Relaxed structures: TaNbSb2

Biaxial strain was applied to TaNbSb2 in the (100) plane. Positive strain is tensile. Indices refer to the conventional cell of the ordered crystal (Imm2). On the tetragonal axes of the simpler crystal in which Nb and Ta aren't told apart, (100) is of the type {100}. The atoms and the rest of the lattice relaxed, so that the only stress is the imposed one.

TaNbSb2 (Imm2), -1.6% biaxial strain in the (100) plane, relaxed in PBEsol (GPAW):
{"group": "Imm2", "cell": {"a": 3.646, "b": 3.752, "c": 11.896}, "sites": [["Nb", "2a", 0, 0, 0.5012], ["Sb", "2a", 0, 0, 0.0797], ["Sb", "2b", 0, 0.5, 0.3309], ["Ta", "2b", 0, 0.5, 0.7535]]}

TaNbSb2 (Imm2), -0.8% biaxial strain in the (100) plane, relaxed in PBEsol (GPAW):
{"group": "Imm2", "cell": {"a": 3.675, "b": 3.717, "c": 11.993}, "sites": [["Nb", "2a", 0, 0, 0.5015], ["Sb", "2a", 0, 0, 0.0802], ["Sb", "2b", 0, 0.5, 0.331], ["Ta", "2b", 0, 0.5, 0.7525]]}

TaNbSb2 (Imm2), +0.8% biaxial strain in the (100) plane, relaxed in PBEsol (GPAW):
{"group": "Imm2", "cell": {"a": 3.642, "b": 3.735, "c": 12.186}, "sites": [["Nb", "2a", 0, 0, 0.4976], ["Sb", "2a", 0, 0, 0.9187], ["Sb", "2b", 0, 0.5, 0.1687], ["Ta", "2b", 0, 0.5, 0.7498]]}

TaNbSb2 (Imm2), +1.6% biaxial strain in the (100) plane, relaxed in PBEsol (GPAW):
{"group": "Imm2", "cell": {"a": 3.61, "b": 3.764, "c": 12.283}, "sites": [["Nb", "2a", 0, 0, 0.4972], ["Sb", "2a", 0, 0, 0.9182], ["Sb", "2b", 0, 0.5, 0.1685], ["Ta", "2b", 0, 0.5, 0.7508]]}

TaNbSb2 (Imm2), +1.6% biaxial strain in the (100) plane, other dimensions held, relaxed in PBEsol (GPAW):
{"group": "Imm2", "cell": {"a": 3.68, "b": 3.764, "c": 12.283}, "sites": [["Nb", "2a", 0, 0, 0.4978], ["Sb", "2a", 0, 0, 0.9186], ["Sb", "2b", 0, 0.5, 0.1686], ["Ta", "2b", 0, 0.5, 0.7498]]}
